Relaxed structures: Mg2CoZn3

In Mg2CoZn3, a fraction x of the Zn atoms was replaced by Cu. Every composition used one cell of 6 atoms with 3 of these sites, and the atoms and the lattice relaxed.

Mg2CoZn3 (R-3m), relaxed in optB86b-vdW (VASP):
{"group": "R-3m", "cell": {"a": 5.043, "c": 12.256}, "sites": [["Co", "3a", 0, 0, 0], ["Mg", "6c", 0, 0, 0.3696], ["Zn", "9d", 0, 0.5, 0.5]]}

Mg2CoZn3 (R-3m), relaxed in r2SCAN-L (VASP):
{"group": "R-3m", "cell": {"a": 5.022, "c": 12.245}, "sites": [["Co", "3a", 0, 0, 0], ["Mg", "6c", 0, 0, 0.3693], ["Zn", "9d", 0, 0.5, 0.5]]}

Mg2CoZn2Cu (C2/m), relaxed in PBEsol (our DFT code):
{"group": "C2/m", "cell": {"a": 8.497, "b": 4.942, "c": 5.055, "beta": 126.31}, "sites": [["Co", "2a", 0, 0, 0], ["Cu", "2c", 0, 0, 0.5], ["Mg", "4i", 0.1329, 0.5, 0.3747], ["Zn", "4e", 0.25, 0.25, 0]]}

Mg2CoZn2Cu (C2/m), relaxed in optB86b-vdW (VASP):
{"group": "C2/m", "cell": {"a": 8.553, "b": 4.978, "c": 5.098, "beta": 126.4}, "sites": [["Co", "2a", 0, 0, 0], ["Cu", "2c", 0, 0, 0.5], ["Mg", "4i", 0.1331, 0.5, 0.3744], ["Zn", "4e", 0.25, 0.25, 0]]}

Mg2CoZn2Cu (C2/m), relaxed in r2SCAN-L (VASP):
{"group": "C2/m", "cell": {"a": 8.565, "b": 4.97, "c": 5.1, "beta": 126.52}, "sites": [["Co", "2a", 0, 0, 0], ["Cu", "2c", 0, 0, 0.5], ["Mg", "4i", 0.1338, 0.5, 0.3741], ["Zn", "4e", 0.25, 0.25, 0]]}

Mg2CoZn2Cu (C2/m), relaxed in r2SCAN+rVV10 (our DFT code):
{"group": "C2/m", "cell": {"a": 8.497, "b": 4.94, "c": 5.059, "beta": 126.39}, "sites": [["Co", "2a", 0, 0, 0], ["Cu", "2c", 0, 0, 0.5], ["Mg", "4i", 0.133, 0.5, 0.3743], ["Zn", "4e", 0.25, 0.25, 0]]}

Mg2CoZn2Cu (C2/m), relaxed in HSE06 (our DFT code):
{"group": "C2/m", "cell": {"a": 8.571, "b": 5.003, "c": 5.174, "beta": 127.07}, "sites": [["Co", "2a", 0, 0, 0], ["Cu", "2c", 0, 0, 0.5], ["Mg", "4i", 0.1349, 0.5, 0.3746], ["Zn", "4e", 0.25, 0.25, 0]]}

Mg2CoZn2Cu (C2/m), relaxed in HISS (our DFT code):
{"group": "C2/m", "cell": {"a": 8.541, "b": 4.979, "c": 5.191, "beta": 127.41}, "sites": [["Co", "2a", 0, 0, 0], ["Cu", "2c", 0, 0, 0.5], ["Mg", "4i", 0.1351, 0.5, 0.8955], ["Zn", "4f", 0.25, 0.25, 0.5]]}

Mg2CoZnCu2 (C2/m), relaxed in PBEsol (our DFT code):
{"group": "C2/m", "cell": {"a": 8.386, "b": 4.892, "c": 4.858, "beta": 123.27}, "sites": [["Co", "2a", 0, 0, 0], ["Cu", "4f", 0.25, 0.25, 0.5], ["Mg", "4i", 0.1274, 0.5, 0.8862], ["Zn", "2c", 0, 0, 0.5]]}

Mg2CoZnCu2 (C2/m), relaxed in r2SCAN+rVV10 (our DFT code):
{"group": "C2/m", "cell": {"a": 8.376, "b": 4.89, "c": 4.857, "beta": 123.19}, "sites": [["Co", "2a", 0, 0, 0], ["Cu", "4f", 0.25, 0.25, 0.5], ["Mg", "4i", 0.1275, 0.5, 0.8866], ["Zn", "2c", 0, 0, 0.5]]}

Mg2CoZnCu2 (C2/m), relaxed in HSE06 (our DFT code):
{"group": "C2/m", "cell": {"a": 8.473, "b": 4.926, "c": 4.873, "beta": 121.99}, "sites": [["Co", "2a", 0, 0, 0], ["Cu", "4f", 0.25, 0.25, 0.5], ["Mg", "4i", 0.1301, 0.5, 0.8913], ["Zn", "2c", 0, 0, 0.5]]}

Mg2CoZnCu2 (C2/m), relaxed in HISS (our DFT code):
{"group": "C2/m", "cell": {"a": 8.447, "b": 4.899, "c": 4.846, "beta": 121.37}, "sites": [["Co", "2a", 0, 0, 0], ["Cu", "4f", 0.25, 0.25, 0.5], ["Mg", "4i", 0.1307, 0.5, 0.8924], ["Zn", "2c", 0, 0, 0.5]]}

Mg2CoCu3 (R-3m), relaxed in PBEsol (our DFT code):
{"group": "R-3m", "cell": {"a": 4.827, "c": 12.072}, "sites": [["Co", "3a", 0, 0, 0], ["Cu", "9d", 0, 0.5, 0.5], ["Mg", "6c", 0, 0, 0.3727]]}

Mg2CoCu3 (R-3m), relaxed in optB86b-vdW (VASP):
{"group": "R-3m", "cell": {"a": 4.861, "c": 12.146}, "sites": [["Co", "3a", 0, 0, 0], ["Cu", "9d", 0, 0.5, 0.5], ["Mg", "6c", 0, 0, 0.3725]]}

Mg2CoCu3 (R-3m), relaxed in r2SCAN-L (VASP):
{"group": "R-3m", "cell": {"a": 4.861, "c": 12.151}, "sites": [["Co", "3a", 0, 0, 0], ["Cu", "9d", 0, 0.5, 0.5], ["Mg", "6c", 0, 0, 0.3722]]}

Mg2CoCu3 (R-3m), relaxed in r2SCAN+rVV10 (our DFT code):
{"group": "R-3m", "cell": {"a": 4.827, "c": 12.055}, "sites": [["Co", "3a", 0, 0, 0], ["Cu", "9d", 0, 0.5, 0.5], ["Mg", "6c", 0, 0, 0.3726]]}

Mg2CoCu3 (R-3m), relaxed in HSE06 (our DFT code):
{"group": "R-3m", "cell": {"a": 4.869, "c": 12.271}, "sites": [["Co", "3a", 0, 0, 0], ["Cu", "9d", 0, 0.5, 0.5], ["Mg", "6c", 0, 0, 0.3718]]}

Mg2CoCu3 (R-3m), relaxed in HISS (our DFT code):
{"group": "R-3m", "cell": {"a": 4.858, "c": 12.268}, "sites": [["Co", "3a", 0, 0, 0], ["Cu", "9d", 0, 0.5, 0.5], ["Mg", "6c", 0, 0, 0.3716]]}
